Monoclinic La3InSn3 from first principles

The starting structure is a calculated one from the Alexandria database (agm005936546).

How was it computed?
Our DFT code relaxed the cell in r2SCAN, with our DFT code's soft PAW datasets, plane waves to 500 eV, Gaussian smearing of 0.1 eV. That geometry also served for the hybrid HSE06 (our DFT code). A copy was also relaxed with PBEsol (our DFT code).

Computing times, on virtual CPUs of a shared AMD EPYC server
Method | k-points | One run
r2SCAN (our DFT code) | 8×8×2 | 93 s on 2 CPUs
r2SCAN (VASP) | 8×8×2 | not given
PBEsol (our DFT code) | 8×8×2 | 92 s on 2 CPUs
r2SCAN+D3(BJ) (our DFT code) | 8×8×2 | 56 s on 2 CPUs
HSE06 (our DFT code) | 8×8×2 | 2 min on 12 CPUs
One run is the wall time to compute the 14-atom cell from scratch, at fixed geometry with those k-points, plus any analysis of its bands, orbitals and charges, which differs between methods.

HSE06 tends to make a metal's bands too wide and its moments too large, so a GGA is often nearer to measurement. The density of states is a broadened average over interpolated bands, and can be 20% or more from the value at the Fermi level itself.

Where are the atoms?
data_La3InSn3
_symmetry_space_group_name_H-M 'C2/m'
_symmetry_Int_Tables_number 12
_cell_length_a 12.145
_cell_length_b 4.747
_cell_length_c 15.672
_cell_angle_alpha 90
_cell_angle_beta 107.32
_cell_angle_gamma 90
loop_
_atom_site_label
_atom_site_fract_x
_atom_site_fract_y
_atom_site_fract_z
In1 0.2728 0 0.6217
Sn1 0.3665 0 0.4587
Sn2 0.6171 0 0.0757
Sn3 0.5031 0 0.2231
La1 0.0128 0 0.3767
La2 0.8936 0 0.0772
La3 0.2301 0 0.227

What does the calculation predict?
Property | Method and value
Formation energy (eV/atom) | r2SCAN gives −0.818, PBEsol gives −0.749
Volume per atom (Å³) | r2SCAN gives 30.81, PBEsol gives 29.51
Bulk modulus (GPa) | PBEsol gives 61
Density of states within 0.4 eV of E_F (states/eV per atom) | r2SCAN gives 0.64, HSE06 gives 0.53, PBEsol gives 0.71
Shear modulus (GPa) | PBEsol gives 30
Debye temperature from elasticity (K) | PBEsol gives 219

It has no band gap in r2SCAN, and the states at the Fermi level are mainly La d and Sn p. It has none in HSE06 either.

What is known of its stability?
At 0 K, PBEsol finds no imaginary vibration at the zone centre.